Relaxed structures: ZrO2

Shear strain was applied to ZrO2 between [010] and [100]. The strain is the decrease of the right angle between them, in hundredths of a radian. Only the atoms relaxed in the strained cells.

ZrO2 (Pca21), relaxed in HSE06 (VASP):
{"group": "Pca2_1", "cell": {"a": 5.269, "b": 5.061, "c": 5.086}, "sites": [["O", "4a", 0.1355, 0.4333, 0.3565], ["O", "4a", 0.2293, 0.9647, 0.7515], ["Zr", "4a", 0.0309, 0.2338, 0.0009]]}

ZrO2 (Pca21), +1.5% shear strain between [010] and [100], relaxed in HSE06 (VASP):
{"group": "P2_1", "cell": {"a": 5.062, "b": 5.086, "c": 5.269, "beta": 90.86}, "sites": [["O", "2a", 0.0351, 0.2488, 0.2295], ["O", "2a", 0.0353, 0.7479, 0.271], ["O", "2a", 0.4333, 0.643, 0.6357], ["O", "2a", 0.4338, 0.1445, 0.8646], ["Zr", "2a", 0.2326, 0.4982, 0.9693], ["Zr", "2a", 0.2351, 0.9997, 0.5308]]}

ZrO2 (Pca21), +1.5% shear strain between [010] and [100], relaxed in PBEsol (VASP):
{"group": "P2_1", "cell": {"a": 5.054, "b": 5.074, "c": 5.258, "beta": 90.86}, "sites": [["O", "2a", 0.0381, 0.2495, 0.2327], ["O", "2a", 0.0386, 0.7483, 0.2679], ["O", "2a", 0.4296, 0.6396, 0.6332], ["O", "2a", 0.43, 0.1414, 0.8674], ["Zr", "2a", 0.2315, 0.5011, 0.9688], ["Zr", "2a", 0.2341, 0.0023, 0.5313]]}

ZrO2 (Pca21), +1.5% shear strain between [010] and [100], relaxed in r2SCAN (VASP):
{"group": "P2_1", "cell": {"a": 5.077, "b": 5.1, "c": 5.288, "beta": 90.86}, "sites": [["O", "2a", 0.0364, 0.2494, 0.2301], ["O", "2a", 0.0367, 0.7484, 0.2704], ["O", "2a", 0.4318, 0.6411, 0.6343], ["O", "2a", 0.4322, 0.1427, 0.8661], ["Zr", "2a", 0.2322, 0.4996, 0.9696], ["Zr", "2a", 0.2348, 0.001, 0.5305]]}

ZrO2 (Pca21), +3% shear strain between [010] and [100], relaxed in HSE06 (VASP):
{"group": "P2_1", "cell": {"a": 5.062, "b": 5.086, "c": 5.269, "beta": 91.72}, "sites": [["O", "2a", 0.0346, 0.2489, 0.2294], ["O", "2a", 0.0351, 0.7471, 0.2717], ["O", "2a", 0.4337, 0.643, 0.6361], ["O", "2a", 0.4346, 0.146, 0.8644], ["Zr", "2a", 0.2315, 0.4971, 0.9696], ["Zr", "2a", 0.2364, 0.0001, 0.5305]]}

ZrO2 (Pca21), +3% shear strain between [010] and [100], relaxed in PBEsol (VASP):
{"group": "P2_1", "cell": {"a": 5.055, "b": 5.074, "c": 5.259, "beta": 91.72}, "sites": [["O", "2a", 0.0375, 0.2498, 0.2327], ["O", "2a", 0.0385, 0.7474, 0.2685], ["O", "2a", 0.43, 0.6393, 0.6337], ["O", "2a", 0.4307, 0.1429, 0.8674], ["Zr", "2a", 0.2303, 0.5001, 0.9693], ["Zr", "2a", 0.2355, 0.0026, 0.5312]]}

ZrO2 (Pca21), +3% shear strain between [010] and [100], relaxed in r2SCAN (VASP):
{"group": "P2_1", "cell": {"a": 5.077, "b": 5.1, "c": 5.288, "beta": 91.72}, "sites": [["O", "2a", 0.0358, 0.2496, 0.2301], ["O", "2a", 0.0366, 0.7476, 0.271], ["O", "2a", 0.4321, 0.641, 0.6347], ["O", "2a", 0.4329, 0.1441, 0.866], ["Zr", "2a", 0.231, 0.4985, 0.97], ["Zr", "2a", 0.2362, 0.0014, 0.5303]]}

ZrO2 (Pca21), +4.5% shear strain between [010] and [100], relaxed in HSE06 (VASP):
{"group": "P2_1", "cell": {"a": 5.063, "b": 5.086, "c": 5.27, "beta": 92.58}, "sites": [["O", "2a", 0.0338, 0.2487, 0.2289], ["O", "2a", 0.0347, 0.7461, 0.2726], ["O", "2a", 0.4346, 0.6435, 0.6368], ["O", "2a", 0.4358, 0.148, 0.864], ["Zr", "2a", 0.2305, 0.4955, 0.9703], ["Zr", "2a", 0.2379, 0.0004, 0.5301]]}

ZrO2 (Pca21), +4.5% shear strain between [010] and [100], relaxed in PBEsol (VASP):
{"group": "P2_1", "cell": {"a": 5.056, "b": 5.074, "c": 5.259, "beta": 92.58}, "sites": [["O", "2a", 0.0366, 0.25, 0.2325], ["O", "2a", 0.0383, 0.7464, 0.2692], ["O", "2a", 0.4307, 0.6394, 0.6343], ["O", "2a", 0.4316, 0.1448, 0.8673], ["Zr", "2a", 0.2291, 0.4988, 0.97], ["Zr", "2a", 0.237, 0.0028, 0.5309]]}

ZrO2 (Pca21), +4.5% shear strain between [010] and [100], relaxed in r2SCAN (VASP):
{"group": "P2_1", "cell": {"a": 5.078, "b": 5.1, "c": 5.289, "beta": 92.58}, "sites": [["O", "2a", 0.035, 0.2494, 0.2297], ["O", "2a", 0.0362, 0.7466, 0.2718], ["O", "2a", 0.433, 0.6414, 0.6354], ["O", "2a", 0.4341, 0.1461, 0.8657], ["Zr", "2a", 0.2299, 0.497, 0.9707], ["Zr", "2a", 0.2377, 0.0016, 0.53]]}
